Relaxed structures: Y2Ir3Zn

One point defect at a time was put into Y2Ir3Zn: Y vacancy; Ir vacancy. The perfect cell has 24 atoms. Its lattice was held, and the atoms relaxed.

A neutral Y vacancy in Y2Ir3Zn (R-3m), 24-atom cell, relaxed in r2SCAN:
{"group": "R3m", "cell": {"a": 10.994, "c": 12.186}, "sites": [["Ir", "9b", 0.0808, 0.1615, 0.1726], ["Ir", "9b", 0.1646, 0.0823, 0.8373], ["Ir", "18c", 0.0745, 0.4032, 0.1609], ["Y", "3a", 0, 0, 0.4216], ["Y", "9b", 0.0347, 0.5173, 0.3606], ["Y", "9b", 0.1671, 0.3342, 0.9577], ["Zn", "3a", 0, 0, 0.004], ["Zn", "9b", 0.0007, 0.5004, 0.9994]]}

A neutral Y vacancy in Y2Ir3Zn (R-3m), 24-atom cell, relaxed in PBEsol:
{"group": "R3m", "cell": {"a": 10.891, "c": 12.171}, "sites": [["Ir", "9b", 0.0812, 0.1624, 0.1721], ["Ir", "9b", 0.1647, 0.0824, 0.8374], ["Ir", "18c", 0.0755, 0.4056, 0.1611], ["Y", "3a", 0, 0, 0.4164], ["Y", "9b", 0.0308, 0.5154, 0.363], ["Y", "9b", 0.1672, 0.3344, 0.9577], ["Zn", "3a", 0, 0, 0.0042], ["Zn", "9b", 0.1675, 0.3351, 0.332]]}

A neutral Ir vacancy in Y2Ir3Zn (R-3m), 24-atom cell, relaxed in r2SCAN:
{"group": "C2/m", "cell": {"a": 10.31, "b": 10.994, "c": 7.536, "beta": 95.38}, "sites": [["Ir", "2a", 0, 0, 0], ["Ir", "4f", 0.25, 0.25, 0.5], ["Ir", "8j", 0.1274, 0.3782, 0.7456], ["Ir", "8j", 0.1288, 0.1243, 0.7534], ["Y", "4i", 0.1187, 0.5, 0.3666], ["Y", "4i", 0.1217, 0, 0.3793], ["Y", "8j", 0.1279, 0.2453, 0.1257], ["Zn", "4h", 0, 0.2481, 0.5], ["Zn", "4i", 0.2445, 0.5, 0.997]]}

A neutral Ir vacancy in Y2Ir3Zn (R-3m), 24-atom cell, relaxed in PBEsol:
{"group": "C2/m", "cell": {"a": 10.265, "b": 10.891, "c": 7.483, "beta": 94.94}, "sites": [["Ir", "2a", 0, 0, 0], ["Ir", "4f", 0.25, 0.25, 0.5], ["Ir", "8j", 0.1272, 0.3778, 0.7458], ["Ir", "8j", 0.1286, 0.1245, 0.7535], ["Y", "4i", 0.1194, 0.5, 0.3683], ["Y", "4i", 0.1222, 0, 0.3791], ["Y", "8j", 0.1272, 0.2456, 0.1253], ["Zn", "4h", 0, 0.2479, 0.5], ["Zn", "4i", 0.2435, 0.5, 0.9978]]}
